Sb3AsNb4O16 (P1)

This crystal was built from BiNbO4 (P-1) by replacing 75% of the Bi by Sb in an ordered pattern, then replacing Bi by As.

The geometry is from r2SCAN (500 eV cutoff). Values from the hybrid HSE06 follow a separate relaxation.

Computing times, on virtual CPUs of a shared AMD EPYC server
Method | k-points | One run
r2SCAN | 4×3×3 | 2.9 min on 1 CPU
r2SCAN+D3(BJ) | 4×3×3 | 95 s on 1 CPU
HSE06 | 3×2×2 | 94 s on 2 CPUs
r2SCAN50+SOC | 3×2×2 | 6.5 min on 16 CPUs
One run is the wall time to compute the 24-atom cell from scratch, at fixed geometry with those k-points, plus any analysis of its bands, orbitals and charges, which differs between methods. Semilocal runs correct the energies, forces and stresses of HSE06 and r2SCAN50+SOC for a coarse k-mesh, and a single run's time leaves them out.

Spin-orbit coupling is left out of the properties listed below, though the crystal holds Sb. The HSE06 k-mesh is coarse, which can put its gap about 0.05 eV off.

The crystal is triclinic (P1). Its primitive cell in fractional coordinates:
a, b, c = 5.472, 7.649, 8.269 Å; α, β, γ = 77.6°, 91.2°, 87.09°
O 0.9473 0.8146 0.6591
O 0.0576 0.1863 0.341
O 0.0784 0.4467 0.7452
O 0.9274 0.5477 0.2575
O 0.9703 0.9136 0.1807
O 0.0127 0.0862 0.8248
O 0.1514 0.7087 0.9641
O 0.8498 0.2992 0.0426
O 0.2707 0.6637 0.4514
O 0.7295 0.3305 0.5474
O 0.4421 0.456 0.2185
O 0.556 0.5413 0.7825
O 0.533 0.1594 0.8288
O 0.4777 0.8414 0.1789
O 0.5943 0.1008 0.3179
O 0.4201 0.8894 0.6777
Nb 0.2292 0.6562 0.1937
Nb 0.7711 0.3433 0.8119
Nb 0.2447 0.6719 0.6666
Nb 0.7574 0.3294 0.3303
Sb 0.1695 0.1403 0.1274
Sb 0.8195 0.8577 0.8701
Sb 0.2862 0.1389 0.6551
As 0.7042 0.8768 0.3266

At 0 K, r2SCAN finds no imaginary vibration at the zone centre, though the machine-learned potential MACE-MPA-0 finds a vibration that is very soft or unstable.

Method | Band gap (eV) | Formation energy (eV/atom) | Volume per atom (Å³) | Mean static permittivity
r2SCAN | 2.60 | −2.243 | 14.06 | 24.9
HSE06 | 3.52 | −2.109 | 14.40 | n/a

In r2SCAN the gap is direct; the valence edge is mainly O p; the conduction edge is mainly Nb d. PBEsol in a DFT program disagrees on the mean static permittivity, giving 46.8.